Magnetic moments of Y2Ni3Si5 (Ibam)

The starting structure is Materials Project mp-16914.

VASP relaxed the atoms and the lattice in PBE, with PBE PAW potentials (Si, Ni_pv, Y_sv), a 520 eV cutoff, Gaussian smearing of 0.1 eV and 5×5×5 k-points along the computed cell's own vectors. The spins are collinear and spin–orbit coupling is left out, so no moment has an orbital part. An atom's moment is the part within a sphere round it, so the atoms' moments needn't add up to the cell's.

Computing times, on virtual CPUs of a shared Intel Xeon server
Method | k-points | Work | Runs | Total CPU time
PBE (VASP) | 5×5×5 | 1 cell of 20 atoms, relaxed | 4 | 3.4 h
A total includes any relaxation, mostly from another method's geometry, and further runs for band edges, spin states, other properties or references, whose cells and meshes can differ.

The PBE formation energy is against the pure elements, each relaxed by the same method, and has no fitted corrections. In a test on known compounds, such values lay typically 0.05 eV per atom from measured enthalpies, and over 0.18 in one case of ten. It doesn't show whether the crystal is stable against other compounds.

The crystal is orthorhombic, Ibam (No. 72), with a = 9.587 Å, b = 11.137 Å, c = 5.643 Å. These and the sites are of the conventional cell, and the computed one has 20 atoms.

Element | Site | Position | Spin moment in PBE (μB)
Si | 4a | 0, 0, 1/4 | 0.00
Si | 8g | 0, 0.2664, 1/4 | 0.00
Si | 8j | 0.3477, 0.1072, 0 | 0.00
Ni | 8j | 0.1124, 0.1342, 0 | 0.00
Ni | 4b | 0, 1/2, 1/4 | 0.00
Y | 8j | 0.2636, 0.3688, 0 | 0.00

Net spin moment of the 20-atom cell: PBE gives 0.00 μB
Formation energy: PBE gives −0.798 eV/atom
Volume: PBE gives 15.06 Å³ per atom

In PBE the state given has no atom with a moment of 0.1 μB or more, and no gap or one of under 0.1 eV. Its spins started with sizes of 1.5 μB on Ni. The crystal was first relaxed from a start with parallel spins, and two other patterns of signs were then tried at that geometry. Both ended with much the same moments as the first. An order that wasn't tried may lie lower. The relaxation kept the symmetry of the atoms and their starting spins. Any distortions of under 0.02 Å were then averaged out.

The measured lattice constant c is 5.6453 Å (quoted by Samsel-Czekała et al., 2014; one of 2 reports), while PBE gives 5.643 Å. The measured lattice constant a is 9.5651 Å (quoted by Samsel-Czekała et al., 2014; one of 2 reports), while PBE gives 9.587 Å. The measured lattice constant b is 11.1284 Å (quoted by Samsel-Czekała et al., 2014; one of 2 reports), while PBE gives 11.137 Å.